ScAl3Te6 (R3)

ScAl3Te6 was modelled from Sc2Te3 (R-3) by replacing 75% of the Sc by Al in an ordered pattern.

How was it computed?
We optimised the atoms and lattice with plane-wave r2SCAN in VASP, keeping the symmetry. We then ran the hybrid HSE06 (VASP) on the result. For comparison we relaxed it with PBEsol (GPAW).

Computing times, on virtual CPUs of a shared Intel Xeon server
Method | k-points | One run
r2SCAN (VASP) | 5×5×5 | not given
PBEsol (GPAW) | 5×5×5 | 6.1 min on 2 CPUs
SCAN+rVV10 (VASP) | 5×5×5 | not given
CAM-B3LYP (VASP) | 3×3×3 | not given
HSE06 (VASP) | 3×3×3 | not given
One run is the wall time to compute the 10-atom cell from scratch, at fixed geometry with those k-points, plus any analysis of its bands, orbitals and charges, which differs between methods.

Spin-orbit coupling is left out of the properties listed below, though the crystal holds Te.

Where are the atoms?
Trigonal, R3 (No. 146, hexagonal axes), with a = 7.052 Å, c = 19.605 Å
Al 3a (0, 0, 0.0046), 3a (0, 0, 0.5045), 3a (0, 0, 0.8245)
Sc 3a (0, 0, 0.1734)
Te 9b (0.3648, 0.0136, 0.2472), 9b (0.3297, 0.3431, 0.0838)

What does the calculation predict?
Band gap (eV): r2SCAN gives 0.53, HSE06 gives 0.82, PBEsol gives 0.11
Formation energy (eV/atom): r2SCAN gives −0.644, PBEsol gives −0.534
Volume per atom (Å³): r2SCAN gives 28.14, PBEsol gives 26.97
Bulk modulus (GPa): r2SCAN gives 41, PBEsol gives 41
Harmonic-mean electron mass (m_e): r2SCAN gives 0.392
Harmonic-mean hole mass (m_e): r2SCAN gives 0.33

In r2SCAN the gap is indirect; the valence edge is mainly Te p; the conduction edge is mainly Al s, Sc d and Te p. CAM-B3LYP typically makes a semiconductor's gap 2.5 eV too wide. The hybrid CAM-B3LYP in the program VASP disagrees on the band gap, giving 3.14 eV.

What is known of its stability?
At 0 K, the machine-learned potential SevenNet-l3i5 finds no imaginary vibration in a supercell of 80 atoms. Its r2SCAN energy of mixing from Sc2Te3 and Al2Te3 in the R-3 structure is +31 meV/atom.